Relaxed structures: NiFe

Films of NiFe with (110) faces were cut to different thicknesses. Each has the bulk's composition, and bare surfaces. Indices refer to the conventional cell of the ordered crystal (P4/mmm). On the cubic axes of the simpler crystal in which Fe and Ni aren't told apart, (110) is of the type {100}. The in-plane lattice was held at the bulk's, and all atoms relaxed.

The (110) surface of NiFe (P4/mmm), 5.3 Å film, spin-polarized, relaxed in PBEsol (VASP):
6
Lattice="3.5244 0 0 0 3.4973 0 0 0 16.5101" pbc="T T F"
Fe 0 1.749 6.526
Ni 1.762 0 6.566
Fe 0 0 8.255
Ni 1.762 1.749 8.255
Ni 1.762 0 9.944
Fe 0 1.749 9.984

The (110) surface of NiFe (P4/mmm), 8.8 Å film, spin-polarized, relaxed in PBEsol (VASP):
10
Lattice="3.5244 0 0 0 3.4973 0 0 0 20.0203" pbc="T T F"
Fe 0 1.749 6.53
Ni 1.762 0 6.584
Fe 0 0 8.247
Ni 1.762 1.749 8.264
Ni 1.762 0 10.01
Fe 0 1.749 10.01
Fe 0 0 11.773
Ni 1.762 1.749 11.756
Ni 1.762 0 13.436
Fe 0 1.749 13.49
